Relaxed structures: SrAsF

In SrAsF, a fraction x of the As atoms was replaced by P. Every composition used one cell of 12 atoms with 4 of these sites, and the atoms and the lattice relaxed.

SrAsF (Cmcm), relaxed in r2SCAN:
{"group": "Cmcm", "cell": {"a": 4.249, "b": 13.933, "c": 4.197}, "sites": [["As", "4c", 0, 0.4538, 0.25], ["F", "4c", 0, 0.2551, 0.75], ["Sr", "4c", 0, 0.1531, 0.25]]}

SrAsF (started in Cmcm), relaxed in PBEsol (doubtful: it relaxed to a cell whose proportions differ from the given one's by over 8%):
{"group": "P2_1/m", "cell": {"a": 4.197, "b": 4.176, "c": 7.207, "beta": 106.92}, "sites": [["As", "2e", 0.4528, 0.75, 0.9059], ["F", "2e", 0.2552, 0.25, 0.5105], ["Sr", "2e", 0.1526, 0.75, 0.3051]]}

SrAsF (Cmcm), relaxed in r2SCAN+D3(BJ):
{"group": "Cmcm", "cell": {"a": 4.228, "b": 13.805, "c": 4.181}, "sites": [["As", "4c", 0, 0.4535, 0.75], ["F", "4c", 0, 0.2549, 0.25], ["Sr", "4c", 0, 0.1527, 0.75]]}

SrAsF (Cmcm), relaxed in HSE06:
{"group": "Cmcm", "cell": {"a": 4.236, "b": 14.103, "c": 4.192}, "sites": [["As", "4c", 0, 0.4546, 0.25], ["F", "4c", 0, 0.2553, 0.75], ["Sr", "4c", 0, 0.1533, 0.25]]}

Sr4As3PF4 (Cm), relaxed in PBEsol (doubtful: it relaxed to a cell whose proportions differ from the given one's by over 8%):
{"group": "Cm", "cell": {"a": 8.374, "b": 8.235, "c": 7.201, "beta": 106.83}, "sites": [["As", "2a", 0.3524, 0, 0.9099], ["As", "4b", 0.3978, 0.2605, 0.0897], ["F", "2a", 0.497, 0, 0.4881], ["F", "2a", 0.4979, 0.5, 0.491], ["F", "4b", 0.2525, 0.2501, 0.5101], ["P", "2a", 0.3508, 0.5, 0.906], ["Sr", "2a", 0.2006, 0.5, 0.3046], ["Sr", "2a", 0.202, 0, 0.3043], ["Sr", "4b", 0.0494, 0.2496, 0.6982]]}

Sr4As3PF4 (Cm), relaxed in r2SCAN+D3(BJ):
{"group": "Cm", "cell": {"a": 8.44, "b": 8.244, "c": 7.214, "beta": 107.01}, "sites": [["As", "2a", 0.3531, 0, 0.9113], ["As", "4b", 0.3972, 0.2611, 0.0889], ["F", "2a", 0.497, 0, 0.4884], ["F", "2a", 0.498, 0.5, 0.4916], ["F", "4b", 0.2524, 0.2501, 0.5097], ["P", "2a", 0.3514, 0.5, 0.9067], ["Sr", "2a", 0.2004, 0.5, 0.3048], ["Sr", "2a", 0.202, 0, 0.3045], ["Sr", "4b", 0.0494, 0.2496, 0.6977]]}

Sr4As3PF4 (Cm), relaxed in HSE06:
{"group": "Cm", "cell": {"a": 8.463, "b": 8.263, "c": 7.347, "beta": 106.73}, "sites": [["As", "2a", 0.3541, 0, 0.9149], ["As", "4b", 0.3966, 0.2627, 0.0864], ["F", "2a", 0.4967, 0, 0.4874], ["F", "2a", 0.4981, 0.5, 0.4918], ["F", "4b", 0.2526, 0.25, 0.5102], ["P", "2a", 0.3512, 0.5, 0.9064], ["Sr", "2a", 0.2009, 0.5, 0.3064], ["Sr", "2a", 0.2023, 0, 0.306], ["Sr", "4b", 0.0492, 0.2495, 0.697]]}

Sr2AsPF2 (Pm), relaxed in r2SCAN:
{"group": "Pm", "cell": {"a": 4.228, "b": 4.076, "c": 7.264, "beta": 106.92}, "sites": [["As", "1a", 0.4574, 0, 0.9149], ["F", "1a", 0.7449, 0, 0.4897], ["F", "1b", 0.2554, 0.5, 0.5108], ["P", "1b", 0.5441, 0.5, 0.088], ["Sr", "1a", 0.1502, 0, 0.3003], ["Sr", "1b", 0.8481, 0.5, 0.6963]]}

Sr2AsPF2 (Pm), relaxed in PBEsol (doubtful: it relaxed to a cell whose proportions differ from the given one's by over 8%):
{"group": "Pm", "cell": {"a": 4.176, "b": 4.057, "c": 7.188, "beta": 106.87}, "sites": [["As", "1b", 0.4565, 0.5, 0.9133], ["F", "1a", 0.2555, 0, 0.5111], ["F", "1b", 0.7448, 0.5, 0.4895], ["P", "1a", 0.5451, 0, 0.0898], ["Sr", "1a", 0.8485, 0, 0.6973], ["Sr", "1b", 0.1496, 0.5, 0.299]]}

Sr2AsPF2 (Pm), relaxed in r2SCAN+D3(BJ):
{"group": "Pm", "cell": {"a": 4.206, "b": 4.061, "c": 7.207, "beta": 106.95}, "sites": [["As", "1a", 0.4569, 0, 0.9141], ["F", "1a", 0.7449, 0, 0.4899], ["F", "1b", 0.2554, 0.5, 0.5107], ["P", "1b", 0.5445, 0.5, 0.0885], ["Sr", "1a", 0.1499, 0, 0.2996], ["Sr", "1b", 0.8485, 0.5, 0.6972]]}

Sr2AsPF2 (Pm), relaxed in HSE06:
{"group": "Pm", "cell": {"a": 4.223, "b": 4.069, "c": 7.322, "beta": 106.75}, "sites": [["As", "1a", 0.458, 0, 0.9164], ["F", "1a", 0.7448, 0, 0.4895], ["F", "1b", 0.2555, 0.5, 0.511], ["P", "1b", 0.5439, 0.5, 0.0872], ["Sr", "1a", 0.1502, 0, 0.3002], ["Sr", "1b", 0.8478, 0.5, 0.6958]]}

Sr4AsP3F4 (Cm), relaxed in PBEsol (doubtful: it relaxed to a cell whose proportions differ from the given one's by over 8%):
{"group": "Cm", "cell": {"a": 8.328, "b": 7.986, "c": 7.184, "beta": 106.85}, "sites": [["As", "2a", 0.1453, 0.5, 0.0818], ["F", "2a", 0.0021, 0, 0.5087], ["F", "2a", 0.0033, 0.5, 0.5129], ["F", "4b", 0.2472, 0.2499, 0.4888], ["P", "2a", 0.1469, 0, 0.0868], ["P", "4b", 0.1038, 0.2368, 0.9152], ["Sr", "2a", 0.3002, 0.5, 0.7019], ["Sr", "2a", 0.3007, 0, 0.7016], ["Sr", "4b", 0.4498, 0.2501, 0.2991]]}

Sr4AsP3F4 (Cm), relaxed in r2SCAN+D3(BJ):
{"group": "Cm", "cell": {"a": 8.375, "b": 7.996, "c": 7.216, "beta": 106.87}, "sites": [["As", "2a", 0.145, 0.5, 0.0809], ["F", "2a", 0.0021, 0, 0.5086], ["F", "2a", 0.0033, 0.5, 0.5128], ["F", "4b", 0.2472, 0.2499, 0.489], ["P", "2a", 0.1466, 0, 0.0857], ["P", "4b", 0.104, 0.2365, 0.9162], ["Sr", "2a", 0.2999, 0.5, 0.7014], ["Sr", "2a", 0.3007, 0, 0.7013], ["Sr", "4b", 0.4499, 0.2501, 0.2995]]}

Sr4AsP3F4 (Cm), relaxed in HSE06:
{"group": "Cm", "cell": {"a": 8.422, "b": 8.012, "c": 7.316, "beta": 106.73}, "sites": [["As", "2a", 0.1441, 0.5, 0.0774], ["F", "2a", 0.0018, 0, 0.5078], ["F", "2a", 0.0035, 0.5, 0.5134], ["F", "4b", 0.2473, 0.2499, 0.4891], ["P", "2a", 0.1468, 0, 0.0861], ["P", "4b", 0.1045, 0.2347, 0.9178], ["Sr", "2a", 0.2999, 0.5, 0.7005], ["Sr", "2a", 0.3002, 0, 0.7002], ["Sr", "4b", 0.4501, 0.2501, 0.3004]]}

SrPF (Cmcm), relaxed in r2SCAN:
{"group": "Cmcm", "cell": {"a": 4.191, "b": 13.918, "c": 3.943}, "sites": [["F", "4c", 0, 0.2559, 0.25], ["P", "4c", 0, 0.46, 0.75], ["Sr", "4c", 0, 0.1487, 0.75]]}

SrPF (Cmcm), relaxed in PBEsol (doubtful: it relaxed to a cell whose proportions differ from the given one's by over 8%):
{"group": "Cmcm", "cell": {"a": 4.144, "b": 13.75, "c": 3.923}, "sites": [["F", "4c", 0, 0.256, 0.25], ["P", "4c", 0, 0.4593, 0.75], ["Sr", "4c", 0, 0.148, 0.75]]}

SrPF (Cmcm), relaxed in r2SCAN+D3(BJ):
{"group": "Cmcm", "cell": {"a": 4.167, "b": 13.821, "c": 3.928}, "sites": [["F", "4c", 0, 0.256, 0.75], ["P", "4c", 0, 0.4598, 0.25], ["Sr", "4c", 0, 0.1483, 0.25]]}

SrPF (Cmcm), relaxed in HSE06:
{"group": "Cmcm", "cell": {"a": 4.191, "b": 13.997, "c": 3.935}, "sites": [["F", "4c", 0, 0.256, 0.75], ["P", "4c", 0, 0.4604, 0.25], ["Sr", "4c", 0, 0.1486, 0.25]]}
